Zr2CrN (P-3m1)

Zr2CrN was built from Hf2AlN (P63/mmc) by replacing Al by Cr, then replacing Hf by Zr.

Structure relaxed by PBEsol in our DFT code. Relaxed separately: the hybrid HSE06 (our DFT code) and the machine-learned potential PET-OMat-S.

Computing times, on virtual CPUs of a shared AMD EPYC server
Method | k-points | One run
PBEsol (our DFT code) | 11×11×1 | 65 s on 1 CPU
rMGGAC (VASP) | 11×11×1 | not given
r2SCAN (our DFT code) | 11×11×1 | 77 s on 1 CPU
HSE06 (our DFT code) | 10×10×1 | 86 s on 12 CPUs
PET-OMat-S | n/a | under 1 s on 1 CPU
PBEsol+DMFT (w2dynamics) | 16×16×4 | not given
One run is the wall time to compute the 16-atom cell from scratch, at fixed geometry with those k-points, plus any analysis of its bands, orbitals and charges, which differs between methods. DMFT's k-points and times are for primitive cells, which can have fewer atoms, and one run covers its bands and all the iterations of its loop.

To within 0.02 Å, the relaxed crystal has the higher symmetry P63/mmc. In a test of crystals so near a higher symmetry, about one in twenty had stopped over 1 meV per atom short of its minimum. HSE06 tends to make a metal's bands too wide and its moments too large, so a GGA is often nearer to measurement. The density of states is a broadened average over interpolated bands, and can be 20% or more from the value at the Fermi level itself. Bulk Zr2CrN was computed with one antiparallel order, which can lower its symmetry. At its relaxed geometry under PBEsol, the parallel order ends about 20 meV per magnetic atom higher, and no other order was tried.

Property | PBEsol | HSE06 | PET-OMat-S
Formation energy (eV/atom) | −0.662 | −0.768 | −0.648
Volume per atom (Å³) | 15.15 | 17.02 | 16.17
Bulk modulus (GPa) | 129 | n/a | 107
Density of states within 0.4 eV of E_F (states/eV per atom) | 0.66 | 0.41 | n/a
Shear modulus (GPa) | 80 | n/a | 61

It has no band gap in PBEsol, and the states at the Fermi level are mainly Cr d and Zr d. It has none in HSE06 either. Dynamical mean-field theory (PBEsol+DMFT in w2dynamics; U = 5.7 eV and J = 0.7 eV on Cr d; a static U of 6 eV on N p) describes the paramagnet at 600 K. Such results depend on U and J, and some true Mott insulators stay metals. The paramagnet is a bad metal, in which d electrons of Cr scatter too strongly to form quasiparticles, so it has no mass enhancement. It has unscreened d moments of up to 3.2 μB.

At 0 K, PBEsol finds no imaginary vibration at the zone centre, though PET-OMat-S finds it unstable, with imaginary vibration in a supercell of 64 atoms (down to 62i cm⁻¹).

data_Zr2CrN
_symmetry_space_group_name_H-M 'P-3m1'
_symmetry_Int_Tables_number 164
_cell_length_a 3.16
_cell_length_b 3.16
_cell_length_c 14.013
_cell_angle_alpha 90
_cell_angle_beta 90
_cell_angle_gamma 120
loop_
_atom_site_label
_atom_site_fract_x
_atom_site_fract_y
_atom_site_fract_z
N1 0 0 0
N2 0 0 0.5
Cr1 0.3333 0.6667 0.25
Zr1 0.6667 0.3333 0.4047
Zr2 0.6667 0.3333 0.0946